Relaxed structures: TiNbGaAl

Biaxial strain was applied to TiNbGaAl in the (100) plane. Positive strain is tensile. Indices refer to the conventional cell of the ordered crystal (Pmmm). On the tetragonal axes of the simpler crystal in which Al and Ti aren't told apart, (100) is of the type {001}. The atoms and the rest of the lattice relaxed, so that the only stress is the imposed one.

TiNbGaAl (Pmmm), relaxed in optB86b-vdW (VASP):
{"group": "Pmmm", "cell": {"a": 3.869, "b": 4.004, "c": 4.125}, "sites": [["Al", "1g", 0, 0.5, 0.5], ["Ga", "1d", 0.5, 0, 0.5], ["Nb", "1f", 0.5, 0.5, 0], ["Ti", "1a", 0, 0, 0]]}

TiNbGaAl (Pmmm), relaxed in vdW-DF3-opt2 (Quantum ESPRESSO):
{"group": "Pmmm", "cell": {"a": 3.859, "b": 3.994, "c": 4.119}, "sites": [["Al", "1g", 0, 0.5, 0.5], ["Ga", "1d", 0.5, 0, 0.5], ["Nb", "1f", 0.5, 0.5, 0], ["Ti", "1a", 0, 0, 0]]}

TiNbGaAl (Pmmm), -2% biaxial strain in the (100) plane, relaxed in r2SCAN (our DFT code):
{"group": "Pmmm", "cell": {"a": 3.924, "b": 4.006, "c": 4.011}, "sites": [["Al", "1f", 0.5, 0.5, 0], ["Ga", "1g", 0, 0.5, 0.5], ["Nb", "1d", 0.5, 0, 0.5], ["Ti", "1a", 0, 0, 0]]}

TiNbGaAl (Pmmm), -2% biaxial strain in the (100) plane, relaxed in PBEsol (our DFT code):
{"group": "Pmmm", "cell": {"a": 3.902, "b": 3.966, "c": 4.017}, "sites": [["Al", "1d", 0.5, 0, 0.5], ["Ga", "1g", 0, 0.5, 0.5], ["Nb", "1f", 0.5, 0.5, 0], ["Ti", "1a", 0, 0, 0]]}

TiNbGaAl (Pmmm), -2% biaxial strain in the (100) plane, relaxed in optB86b-vdW (VASP):
{"group": "Pmmm", "cell": {"a": 3.923, "b": 3.986, "c": 4.044}, "sites": [["Al", "1d", 0.5, 0, 0.5], ["Ga", "1g", 0, 0.5, 0.5], ["Nb", "1f", 0.5, 0.5, 0], ["Ti", "1a", 0, 0, 0]]}

TiNbGaAl (Pmmm), -2% biaxial strain in the (100) plane, relaxed in vdW-DF3-opt2 (Quantum ESPRESSO):
{"group": "Pmmm", "cell": {"a": 3.915, "b": 3.976, "c": 4.039}, "sites": [["Al", "1d", 0.5, 0, 0.5], ["Ga", "1g", 0, 0.5, 0.5], ["Nb", "1f", 0.5, 0.5, 0], ["Ti", "1a", 0, 0, 0]]}

TiNbGaAl (Pmmm), -2% biaxial strain in the (100) plane, relaxed in r2SCAN+SOC (our DFT code):
{"group": "Pmmm", "cell": {"a": 3.925, "b": 4.009, "c": 4.011}, "sites": [["Al", "1d", 0.5, 0, 0.5], ["Ga", "1g", 0, 0.5, 0.5], ["Nb", "1f", 0.5, 0.5, 0], ["Ti", "1a", 0, 0, 0]]}

TiNbGaAl (Pmmm), -2% biaxial strain in the (100) plane, relaxed in HSE06 (our DFT code):
{"group": "Pmmm", "cell": {"a": 3.93, "b": 3.985, "c": 4.017}, "sites": [["Al", "1f", 0.5, 0.5, 0], ["Ga", "1g", 0, 0.5, 0.5], ["Nb", "1d", 0.5, 0, 0.5], ["Ti", "1a", 0, 0, 0]]}

TiNbGaAl (Pmmm), -1% biaxial strain in the (100) plane, relaxed in r2SCAN (our DFT code):
{"group": "Pmmm", "cell": {"a": 3.964, "b": 3.964, "c": 4.047}, "sites": [["Al", "1d", 0.5, 0, 0.5], ["Ga", "1g", 0, 0.5, 0.5], ["Nb", "1f", 0.5, 0.5, 0], ["Ti", "1a", 0, 0, 0]]}

TiNbGaAl (Pmmm), -1% biaxial strain in the (100) plane, relaxed in PBEsol (our DFT code):
{"group": "Pmmm", "cell": {"a": 3.908, "b": 3.942, "c": 4.058}, "sites": [["Al", "1g", 0, 0.5, 0.5], ["Ga", "1d", 0.5, 0, 0.5], ["Nb", "1f", 0.5, 0.5, 0], ["Ti", "1a", 0, 0, 0]]}

TiNbGaAl (Pmmm), -1% biaxial strain in the (100) plane, relaxed in optB86b-vdW (VASP):
{"group": "Pmmm", "cell": {"a": 3.928, "b": 3.963, "c": 4.085}, "sites": [["Al", "1g", 0, 0.5, 0.5], ["Ga", "1d", 0.5, 0, 0.5], ["Nb", "1f", 0.5, 0.5, 0], ["Ti", "1a", 0, 0, 0]]}

TiNbGaAl (Pmmm), -1% biaxial strain in the (100) plane, relaxed in vdW-DF3-opt2 (Quantum ESPRESSO):
{"group": "Pmmm", "cell": {"a": 3.917, "b": 3.955, "c": 4.08}, "sites": [["Al", "1g", 0, 0.5, 0.5], ["Ga", "1d", 0.5, 0, 0.5], ["Nb", "1f", 0.5, 0.5, 0], ["Ti", "1a", 0, 0, 0]]}

TiNbGaAl (Pmmm), -1% biaxial strain in the (100) plane, relaxed in r2SCAN+SOC (our DFT code):
{"group": "Pmmm", "cell": {"a": 3.959, "b": 3.965, "c": 4.052}, "sites": [["Al", "1g", 0, 0.5, 0.5], ["Ga", "1d", 0.5, 0, 0.5], ["Nb", "1f", 0.5, 0.5, 0], ["Ti", "1a", 0, 0, 0]]}

TiNbGaAl (Pmmm), -1% biaxial strain in the (100) plane, relaxed in HSE06 (our DFT code):
{"group": "Pmmm", "cell": {"a": 3.969, "b": 3.97, "c": 4.026}, "sites": [["Al", "1g", 0, 0.5, 0.5], ["Ga", "1d", 0.5, 0, 0.5], ["Nb", "1f", 0.5, 0.5, 0], ["Ti", "1a", 0, 0, 0]]}

TiNbGaAl (Pmmm), +1% biaxial strain in the (100) plane, relaxed in r2SCAN (our DFT code):
{"group": "Pmmm", "cell": {"a": 3.852, "b": 4.044, "c": 4.129}, "sites": [["Al", "1g", 0, 0.5, 0.5], ["Ga", "1d", 0.5, 0, 0.5], ["Nb", "1f", 0.5, 0.5, 0], ["Ti", "1a", 0, 0, 0]]}

TiNbGaAl (Pmmm), +1% biaxial strain in the (100) plane, relaxed in PBEsol (our DFT code):
{"group": "Pmmm", "cell": {"a": 3.79, "b": 4.021, "c": 4.14}, "sites": [["Al", "1g", 0, 0.5, 0.5], ["Ga", "1d", 0.5, 0, 0.5], ["Nb", "1f", 0.5, 0.5, 0], ["Ti", "1a", 0, 0, 0]]}

TiNbGaAl (Pmmm), +1% biaxial strain in the (100) plane, relaxed in optB86b-vdW (VASP):
{"group": "Pmmm", "cell": {"a": 3.81, "b": 4.043, "c": 4.168}, "sites": [["Al", "1g", 0, 0.5, 0.5], ["Ga", "1d", 0.5, 0, 0.5], ["Nb", "1f", 0.5, 0.5, 0], ["Ti", "1a", 0, 0, 0]]}

TiNbGaAl (Pmmm), +1% biaxial strain in the (100) plane, relaxed in vdW-DF3-opt2 (Quantum ESPRESSO):
{"group": "Pmmm", "cell": {"a": 3.801, "b": 4.034, "c": 4.162}, "sites": [["Al", "1g", 0, 0.5, 0.5], ["Ga", "1d", 0.5, 0, 0.5], ["Nb", "1f", 0.5, 0.5, 0], ["Ti", "1a", 0, 0, 0]]}

TiNbGaAl (Pmmm), +1% biaxial strain in the (100) plane, relaxed in r2SCAN+SOC (our DFT code):
{"group": "Pmmm", "cell": {"a": 3.848, "b": 4.045, "c": 4.133}, "sites": [["Al", "1g", 0, 0.5, 0.5], ["Ga", "1d", 0.5, 0, 0.5], ["Nb", "1f", 0.5, 0.5, 0], ["Ti", "1a", 0, 0, 0]]}

TiNbGaAl (Pmmm), +1% biaxial strain in the (100) plane, relaxed in HSE06 (our DFT code):
{"group": "Pmmm", "cell": {"a": 3.863, "b": 4.05, "c": 4.107}, "sites": [["Al", "1g", 0, 0.5, 0.5], ["Ga", "1d", 0.5, 0, 0.5], ["Nb", "1f", 0.5, 0.5, 0], ["Ti", "1a", 0, 0, 0]]}

TiNbGaAl (Pmmm), +2% biaxial strain in the (100) plane, relaxed in r2SCAN (our DFT code):
{"group": "Pmmm", "cell": {"a": 3.795, "b": 4.084, "c": 4.17}, "sites": [["Al", "1g", 0, 0.5, 0.5], ["Ga", "1d", 0.5, 0, 0.5], ["Nb", "1f", 0.5, 0.5, 0], ["Ti", "1a", 0, 0, 0]]}

TiNbGaAl (Pmmm), +2% biaxial strain in the (100) plane, relaxed in PBEsol (our DFT code):
{"group": "Pmmm", "cell": {"a": 3.74, "b": 4.061, "c": 4.181}, "sites": [["Al", "1g", 0, 0.5, 0.5], ["Ga", "1d", 0.5, 0, 0.5], ["Nb", "1f", 0.5, 0.5, 0], ["Ti", "1a", 0, 0, 0]]}

TiNbGaAl (Pmmm), +2% biaxial strain in the (100) plane, relaxed in optB86b-vdW (VASP):
{"group": "Pmmm", "cell": {"a": 3.76, "b": 4.083, "c": 4.209}, "sites": [["Al", "1g", 0, 0.5, 0.5], ["Ga", "1d", 0.5, 0, 0.5], ["Nb", "1f", 0.5, 0.5, 0], ["Ti", "1a", 0, 0, 0]]}

TiNbGaAl (Pmmm), +2% biaxial strain in the (100) plane, relaxed in vdW-DF3-opt2 (Quantum ESPRESSO):
{"group": "Pmmm", "cell": {"a": 3.752, "b": 4.074, "c": 4.203}, "sites": [["Al", "1g", 0, 0.5, 0.5], ["Ga", "1d", 0.5, 0, 0.5], ["Nb", "1f", 0.5, 0.5, 0], ["Ti", "1a", 0, 0, 0]]}

TiNbGaAl (Pmmm), +2% biaxial strain in the (100) plane, relaxed in r2SCAN+SOC (our DFT code):
{"group": "Pmmm", "cell": {"a": 3.791, "b": 4.085, "c": 4.174}, "sites": [["Al", "1g", 0, 0.5, 0.5], ["Ga", "1d", 0.5, 0, 0.5], ["Nb", "1f", 0.5, 0.5, 0], ["Ti", "1a", 0, 0, 0]]}

TiNbGaAl (Pmmm), +2% biaxial strain in the (100) plane, relaxed in HSE06 (our DFT code):
{"group": "Pmmm", "cell": {"a": 3.803, "b": 4.09, "c": 4.148}, "sites": [["Al", "1g", 0, 0.5, 0.5], ["Ga", "1d", 0.5, 0, 0.5], ["Nb", "1f", 0.5, 0.5, 0], ["Ti", "1a", 0, 0, 0]]}

TiNbGaAl (Pmmm), +2% biaxial strain in the (100) plane, other dimensions held, relaxed in r2SCAN (our DFT code):
{"group": "Pmmm", "cell": {"a": 3.912, "b": 4.084, "c": 4.17}, "sites": [["Al", "1g", 0, 0.5, 0.5], ["Ga", "1d", 0.5, 0, 0.5], ["Nb", "1f", 0.5, 0.5, 0], ["Ti", "1a", 0, 0, 0]]}

TiNbGaAl (Pmmm), +2% biaxial strain in the (100) plane, other dimensions held, relaxed in PBEsol (our DFT code):
{"group": "Pmmm", "cell": {"a": 3.847, "b": 4.061, "c": 4.181}, "sites": [["Al", "1g", 0, 0.5, 0.5], ["Ga", "1d", 0.5, 0, 0.5], ["Nb", "1f", 0.5, 0.5, 0], ["Ti", "1a", 0, 0, 0]]}

TiNbGaAl (Pmmm), +2% biaxial strain in the (100) plane, other dimensions held, relaxed in optB86b-vdW (VASP):
{"group": "Pmmm", "cell": {"a": 3.868, "b": 4.083, "c": 4.209}, "sites": [["Al", "1g", 0, 0.5, 0.5], ["Ga", "1d", 0.5, 0, 0.5], ["Nb", "1f", 0.5, 0.5, 0], ["Ti", "1a", 0, 0, 0]]}

TiNbGaAl (Pmmm), +2% biaxial strain in the (100) plane, other dimensions held, relaxed in vdW-DF3-opt2 (Quantum ESPRESSO):
{"group": "Pmmm", "cell": {"a": 3.858, "b": 4.074, "c": 4.203}, "sites": [["Al", "1g", 0, 0.5, 0.5], ["Ga", "1d", 0.5, 0, 0.5], ["Nb", "1f", 0.5, 0.5, 0], ["Ti", "1a", 0, 0, 0]]}

TiNbGaAl (Pmmm), +2% biaxial strain in the (100) plane, other dimensions held, relaxed in r2SCAN+SOC (our DFT code):
{"group": "Pmmm", "cell": {"a": 3.906, "b": 4.085, "c": 4.174}, "sites": [["Al", "1g", 0, 0.5, 0.5], ["Ga", "1d", 0.5, 0, 0.5], ["Nb", "1f", 0.5, 0.5, 0], ["Ti", "1a", 0, 0, 0]]}

TiNbGaAl (Pmmm), +2% biaxial strain in the (100) plane, other dimensions held, relaxed in HSE06 (our DFT code):
{"group": "Pmmm", "cell": {"a": 3.922, "b": 4.09, "c": 4.148}, "sites": [["Al", "1g", 0, 0.5, 0.5], ["Ga", "1d", 0.5, 0, 0.5], ["Nb", "1f", 0.5, 0.5, 0], ["Ti", "1a", 0, 0, 0]]}
